Relaxed structures: Nb6AsP5

In Nb6AsP5, one Nb atom in 18 (site 4 of 6) was replaced by Ti or Zr. All runs used one cell of 36 atoms, in which the atoms and the lattice relaxed.

Ti substituting for Nb (site 4 of 6) in Nb6AsP5 (Cm), 1 in 18, relaxed in PBE (VASP):
36
Lattice="-5.993 5.0496 -0.0018 5.993 5.0496 0.0018 2.8185 0 -9.6546" pbc="T T T"
P 3.736 3.367 -9.402
P -2.26 5.05 -9.402
P 3.736 6.732 -9.402
Nb -0.412 3.365 -8.849
Nb 5.579 5.05 -8.848
Nb -0.412 6.734 -8.849
Nb 2.338 1.692 -8.109
Nb 2.341 5.05 -8.125
Nb 2.338 8.408 -8.109
P 0.05 1.674 -6.977
P 6.043 3.376 -6.975
P 0.066 5.05 -6.979
As 2.833 3.383 -6.162
As -3.201 5.05 -6.173
As 2.833 6.716 -6.162
Nb -1.284 3.375 -5.616
Ti 4.725 5.05 -5.611
Nb -1.284 6.725 -5.616
Nb 1.369 1.692 -4.781
Nb 1.366 5.05 -4.771
Nb 1.369 8.407 -4.781
P 5.066 3.378 -3.743
P -0.923 5.05 -3.734
P 5.066 6.722 -3.743
P 1.836 3.37 -2.937
P -4.16 5.05 -2.945
P 1.836 6.729 -2.937
Nb -2.307 3.364 -2.42
Nb 3.684 5.05 -2.417
Nb -2.307 6.735 -2.42
Nb 0.459 1.684 -1.608
Nb 0.459 5.05 -1.603
Nb 0.459 8.415 -1.608
P 4.126 3.365 -0.553
P -1.873 5.05 -0.558
P 4.126 6.734 -0.553

Zr substituting for Nb (site 4 of 6) in Nb6AsP5 (Cm), 1 in 18, relaxed in PBE (VASP):
36
Lattice="-6.0147 5.0689 -0.0025 6.0147 5.0689 0.0025 2.8275 0 -9.6831" pbc="T T T"
P 3.758 3.385 -9.424
P -2.261 5.069 -9.44
P 3.758 6.753 -9.424
Nb -0.409 3.387 -8.889
Nb 5.61 5.069 -8.877
Nb -0.409 6.751 -8.889
Nb 2.351 1.69 -8.152
Nb 2.347 5.069 -8.15
Nb 2.351 8.448 -8.152
P 0.076 1.727 -7.026
P 0.059 5.069 -7.004
P 0.076 8.411 -7.026
As 2.79 3.355 -6.195
As -3.225 5.069 -6.193
As 2.79 6.783 -6.195
Nb -1.297 3.395 -5.636
Zr 4.726 5.069 -5.629
Nb -1.297 6.743 -5.636
Nb 1.372 1.696 -4.78
Nb 1.362 5.069 -4.787
Nb 1.372 8.442 -4.78
P -0.924 1.732 -3.715
P -0.931 5.069 -3.744
P -0.924 8.405 -3.715
P 1.851 3.388 -2.944
P -4.184 5.069 -2.946
P 1.851 6.749 -2.944
Nb -2.322 3.389 -2.415
Nb 3.704 5.069 -2.42
Nb -2.322 6.748 -2.415
Nb 0.469 1.701 -1.603
Nb 0.468 5.069 -1.606
Nb 0.469 8.437 -1.603
P 4.144 3.374 -0.559
P -1.867 5.069 -0.557
P 4.144 6.763 -0.559
